Relaxed structures: Zn3P2

Biaxial strain was applied to Zn3P2 in the (100) plane. Positive strain is tensile. The atoms and the rest of the lattice relaxed, so that the only stress is the imposed one.

Zn3P2 (P42/nmc), -2% biaxial strain in the (100) plane, relaxed in PBEsol (VASP):
{"group": "Pmmn", "origin": 2, "cell": {"a": 7.826, "b": 8.108, "c": 10.996}, "sites": [["P", "2a", 0.25, 0.25, 0.0006], ["P", "2a", 0.25, 0.25, 0.5002], ["P", "2b", 0.25, 0.75, 0.497], ["P", "2b", 0.25, 0.75, 0.9954], ["P", "8g", 0.0001, 0.0018, 0.7507], ["Zn", "4e", 0.25, 0.0019, 0.8955], ["Zn", "4e", 0.25, 0.0293, 0.3643], ["Zn", "4e", 0.25, 0.5288, 0.6336], ["Zn", "4f", 0.0013, 0.25, 0.6099], ["Zn", "4f", 0.0255, 0.75, 0.1352], ["Zn", "4f", 0.0259, 0.25, 0.1413]]}

Zn3P2 (P42/nmc), -1% biaxial strain in the (100) plane, relaxed in PBEsol (VASP):
{"group": "Pmmn", "origin": 2, "cell": {"a": 7.906, "b": 8.047, "c": 11.108}, "sites": [["P", "2a", 0.25, 0.25, 0.0011], ["P", "2a", 0.25, 0.25, 0.4993], ["P", "2b", 0.25, 0.75, 0.4961], ["P", "2b", 0.25, 0.75, 0.9958], ["P", "8g", 0.0013, 0.002, 0.7503], ["Zn", "4e", 0.25, 0.0021, 0.8947], ["Zn", "4e", 0.25, 0.0295, 0.3619], ["Zn", "4e", 0.25, 0.5291, 0.6339], ["Zn", "4f", 0.0019, 0.25, 0.608], ["Zn", "4f", 0.0269, 0.75, 0.1348], ["Zn", "4f", 0.0273, 0.25, 0.1405]]}

Zn3P2 (P42/nmc), +1% biaxial strain in the (100) plane, relaxed in PBEsol (VASP):
{"group": "Pmmn", "origin": 2, "cell": {"a": 7.941, "b": 8.066, "c": 11.332}, "sites": [["P", "2a", 0.25, 0.25, 0.0024], ["P", "2a", 0.25, 0.25, 0.4977], ["P", "2b", 0.25, 0.75, 0.4955], ["P", "2b", 0.25, 0.75, 0.9961], ["P", "8g", 0.003, 0.0029, 0.7502], ["Zn", "4e", 0.25, 0.0027, 0.8965], ["Zn", "4e", 0.25, 0.0314, 0.3596], ["Zn", "4e", 0.25, 0.5312, 0.6339], ["Zn", "4f", 0.0028, 0.25, 0.606], ["Zn", "4f", 0.0284, 0.25, 0.1412], ["Zn", "4f", 0.0292, 0.75, 0.1357]]}

Zn3P2 (P42/nmc), +2% biaxial strain in the (100) plane, relaxed in PBEsol (VASP):
{"group": "Pmmn", "origin": 2, "cell": {"a": 7.894, "b": 8.146, "c": 11.444}, "sites": [["P", "2a", 0.25, 0.25, 0.0034], ["P", "2a", 0.25, 0.25, 0.4965], ["P", "2b", 0.25, 0.75, 0.4955], ["P", "2b", 0.25, 0.75, 0.9964], ["P", "8g", 0.004, 0.0036, 0.7504], ["Zn", "4e", 0.25, 0.003, 0.8987], ["Zn", "4e", 0.25, 0.0342, 0.3583], ["Zn", "4e", 0.25, 0.533, 0.6331], ["Zn", "4f", 0.0033, 0.25, 0.6057], ["Zn", "4f", 0.0273, 0.25, 0.1422], ["Zn", "4f", 0.0293, 0.75, 0.1369]]}

Zn3P2 (P42/nmc), +2% biaxial strain in the (100) plane, other dimensions held, relaxed in PBEsol (VASP):
{"group": "Pmmn", "origin": 2, "cell": {"a": 7.986, "b": 8.146, "c": 11.444}, "sites": [["P", "2a", 0.25, 0.25, 0.0032], ["P", "2a", 0.25, 0.25, 0.4965], ["P", "2b", 0.25, 0.75, 0.4959], ["P", "2b", 0.25, 0.75, 0.9962], ["P", "8g", 0.004, 0.0039, 0.7503], ["Zn", "4e", 0.25, 0.0029, 0.8986], ["Zn", "4e", 0.25, 0.0339, 0.3577], ["Zn", "4e", 0.25, 0.5331, 0.6344], ["Zn", "4f", 0.0032, 0.25, 0.604], ["Zn", "4f", 0.0298, 0.25, 0.1426], ["Zn", "4f", 0.0308, 0.75, 0.1366]]}
